Relaxed structures: LaYAl2O6

One point defect at a time was put into LaYAl2O6: O vacancy (6-fold site); Al vacancy; La vacancy. The perfect cell has 40 atoms. Its lattice was held, and the atoms relaxed.

A neutral O vacancy (6-fold site) in LaYAl2O6 (R32), 40-atom cell, relaxed in PBEsol (Quantum ESPRESSO):
39
Lattice="4.2882 -3.0685 5.3148 4.2882 -3.0685 -5.3148 4.2882 6.137 0" pbc="T T T"
Y 4.288 -3.069 -5.231
O 6.432 0 -2.994
Al 5.366 -1.528 -2.655
Al 7.499 1.528 -2.655
Y 8.567 -1.525 -2.582
Y 4.298 1.525 -2.582
O 4.288 -3.069 -2.202
O 6.622 -2.072 -1.356
O 4.406 -0.489 -1.397
O 8.458 0.489 -1.397
O 6.243 2.072 -1.356
O 6.422 -4.595 -0.314
O 2.154 -1.542 -0.314
Al 7.504 -3.066 0
Al 3.219 0 0.001
La 6.432 0 0.02
Al 9.645 0 0.001
Al 5.361 3.066 0
Y 4.288 -3.069 0.072
O 8.576 -1.534 0.449
O 4.289 1.534 0.449
O 8.456 -4.121 1.253
O 6.246 -2.514 1.296
O 4.19 -1.035 1.257
O 10.914 -0.534 1.294
O 1.95 0.534 1.294
O 8.674 1.035 1.257
O 6.619 2.514 1.296
O 4.408 4.121 1.253
La 6.432 -4.602 2.646
La 2.145 -1.535 2.646
Al 5.368 -1.527 2.66
Al 7.496 1.527 2.66
O 4.288 -3.069 3.109
O 6.624 -2.074 3.949
O 4.408 -0.483 3.905
O 8.457 0.483 3.905
O 6.24 2.074 3.949
La 6.432 0 5.286

A neutral Al vacancy in LaYAl2O6 (R32), 40-atom cell, spin-polarized, relaxed in PBEsol (Quantum ESPRESSO):
{"group": "R3", "cell": {"a": 10.63, "c": 12.865}, "sites": [["Al", "3a", 0, 0, 0.2515], ["Al", "9b", 0.0031, 0.5004, 0.7517], ["Al", "9b", 0.1678, 0.3359, 0.5833], ["La", "3a", 0, 0, 0.5166], ["La", "9b", 0.1679, 0.3366, 0.8301], ["O", "9b", 0.0062, 0.7289, 0.4939], ["O", "9b", 0.0062, 0.793, 0.9962], ["O", "9b", 0.0319, 0.8543, 0.659], ["O", "9b", 0.0535, 0.3812, 0.6717], ["O", "9b", 0.0669, 0.1742, 0.1765], ["O", "9b", 0.1098, 0.4408, 0.1702], ["O", "9b", 0.1688, 0.11, 0.3359], ["O", "9b", 0.1755, 0.057, 0.8312], ["Y", "3a", 0, 0, 0.9556], ["Y", "9b", 0.014, 0.5022, 0.0091]]}

A neutral La vacancy in LaYAl2O6 (R32), 40-atom cell, spin-polarized, relaxed in PBEsol (Quantum ESPRESSO):
{"group": "R32", "cell": {"a": 10.63, "c": 12.865}, "sites": [["Al", "6c", 0, 0, 0.256], ["Al", "18f", 0.0069, 0.5047, 0.2495], ["La", "9e", 0, 0.4997, 0.5], ["O", "9d", 0, 0.2872, 0], ["O", "9d", 0, 0.7855, 0], ["O", "9e", 0, 0.2323, 0.5], ["O", "9e", 0, 0.7239, 0.5], ["O", "18f", 0.05, 0.8774, 0.6729], ["O", "18f", 0.06, 0.1665, 0.165], ["Y", "3a", 0, 0, 0], ["Y", "9d", 0, 0.5016, 0]]}
